Cu2MnSnS4 (Aem2)

Cu2MnSnS4 was modelled from Cu2HgSnS4 (I-42m) by rearranging the Cu and Sn atoms into a pattern of space group Aem2, then replacing Hg by Mn.

How was it computed?
r2SCAN: meta-GGA DFT (VASP), gave the structure
PBEsol: plane-wave DFT (GPAW), relaxed for itself

Computing times, on virtual CPUs of a shared Intel Xeon server
Method | k-points | One run
r2SCAN (VASP) | 5×5×4 | not given
r2SCAN (GPAW) | 5×5×4 | 11 min on 8 CPUs
PBEsol (GPAW) | 5×5×4 | 4.1 min on 8 CPUs
HSE06 (VASP) | 3×3×3 | not given
PBEsol+DMFT (w2dynamics) | 6×6×4 | not given
One run is the wall time to compute the 16-atom cell from scratch, at fixed geometry with those k-points, plus any analysis of its bands, orbitals and charges, which differs between methods. DMFT's k-points and times are for primitive cells, which can have fewer atoms, and one run covers its bands and all the iterations of its loop.

r2SCAN tends to overstate a metal's moments. The formation energy's elemental references include antiferromagnetic fcc Mn and the S8 molecule. Bulk Cu2MnSnS4 was computed with parallel spins. At its relaxed geometry under PBEsol, one antiparallel start ends about 50 meV per magnetic atom higher, and no other order was tried.

Where are the atoms?
The crystal is orthorhombic (Aem2). Its primitive cell in POSCAR format:
Cu2MnSnS4
1.0
-2.7758 2.7758 -5.4129
2.7758 -2.7758 -5.4129
-5.4464 -5.4464 0
S Cu Sn Mn
8 4 2 2
Direct
0.3807 0.8616 0.9833
0.8807 0.3616 0.5167
0.8673 0.8673 0.7364
0.3871 0.3871 0.2487
0.8616 0.3807 0.9833
0.3616 0.8807 0.5167
0.3673 0.3673 0.7636
0.8871 0.8871 0.2513
0.5097 0.0097 0.75
0.0097 0.5097 0.75
0.5006 0.5006 0.9873
0.0006 0.0006 0.5127
0.9907 0.4907 0.25
0.4907 0.9907 0.25
0.0024 0.0024 0.967
0.5024 0.5024 0.533

What does the calculation predict?
Property | Method and value
Formation energy (eV/atom) | r2SCAN gives −0.537, PBEsol gives −0.350
Spin moment per atom (μB) | r2SCAN gives 0.60, PBEsol gives 0.51
Volume per atom (Å³) | r2SCAN gives 20.46, PBEsol gives 19.73

It has no band gap in r2SCAN, and the states at the Fermi level are mainly S p and Cu d. Dynamical mean-field theory (PBEsol+DMFT in w2dynamics; U = 6 eV and J = 0.76 eV on Mn d; a static U of 3 eV on S p) describes the paramagnet at 600 K. Such results depend on U and J, and some true Mott insulators stay metals. The paramagnet is a metal whose carriers scatter off the localised d electrons of Mn, so no mass enhancement is given. It has unscreened d moments of up to 4.4 μB.

What has been measured?
A sample of this composition has been made, with a cell that fits I-42m (Fries et al., 1997).

What is known of its stability?
At 0 K, the machine-learned potential SevenNet-l3i5 finds no imaginary vibration in a supercell of 64 atoms.